Monoclinic K2AuIBr4 from first principles

K2AuIBr4 was built from K2AuI5 (C2/m) by replacing 80% of the I by Br in an ordered pattern.

Structure relaxed by HSE06 in the program VASP. Also run on that structure: mBEEF (VASP) and r2SCAN+rVV10 (VASP). Relaxed separately: r2SCAN (VASP).

Computing times, on virtual CPUs of a shared Intel Xeon server
Method | k-points | One run
HSE06 (VASP) | 3×3×3 | not given
r2SCAN (VASP) | 4×4×4 | not given
mBEEF (VASP) | 4×4×4 | not given
r2SCAN+rVV10 (VASP) | 4×4×4 | not given
PBE0 (Quantum ESPRESSO) | 2×2×2 | 4.1 min on 8 CPUs
One run is the wall time to compute the 8-atom cell from scratch, at fixed geometry with those k-points, plus any analysis of its bands, orbitals and charges, which differs between methods. Semilocal runs correct the energies, forces and stresses of HSE06 (VASP) for a coarse k-mesh, and a single run's time leaves them out.

Spin-orbit coupling is left out of the properties listed below, though the crystal holds I. The formation energy's elemental references include the Br2 molecule and the I2 molecule. mBEEF is a meta-GGA that was fitted to molecules, solids and adsorption together. mBEEF typically makes a semiconductor's gap 0.5 eV too narrow. The HSE06 k-mesh is coarse, which can put its gap about 0.05 eV off.

Property | Method and value
Band gap (eV) | HSE06 gives 1.08, r2SCAN gives 0.61, mBEEF gives 0.83, r2SCAN+rVV10 gives 0.75
Formation energy (eV/atom) | HSE06 gives −1.044, r2SCAN gives −1.176
Volume per atom (Å³) | HSE06 gives 37.29, r2SCAN gives 35.37
Harmonic-mean electron mass (m_e) | HSE06 gives 0.203

In HSE06 the gap is nearly direct; the valence edge is mainly I p and Br p. PBE0 typically makes a semiconductor's gap 0.5 eV too wide. The hybrid PBE0 in the program Quantum ESPRESSO disagrees on the band gap, giving 1.64 eV. The machine-learned potential SevenNet-l3i5+D3(BJ) has no result, as it relaxes the crystal to another structure.

Its HSE06 energy of mixing from K2AuI5 and K2AuBr5 in the C2/m structure is +11 meV/atom.

The crystal is monoclinic (C2/m). Its primitive cell in fractional coordinates:
a, b, c = 6.765, 6.765, 7.875 Å; α, β, γ = 114.49°, 114.49°, 81.85°
K 0.2494 0.2494 0.6708
K 0.7506 0.7506 0.3292
I 0.5 0.5 0.5
Br 0.8094 0.203 0.7824
Br 0.1906 0.797 0.2176
Br 0.797 0.1906 0.2176
Br 0.203 0.8094 0.7824
Au 0 0 0

K has 6 Br at 3.51 to 3.52 and 1 I at 3.49 Å; Au has 4 Br at 2.47 Å.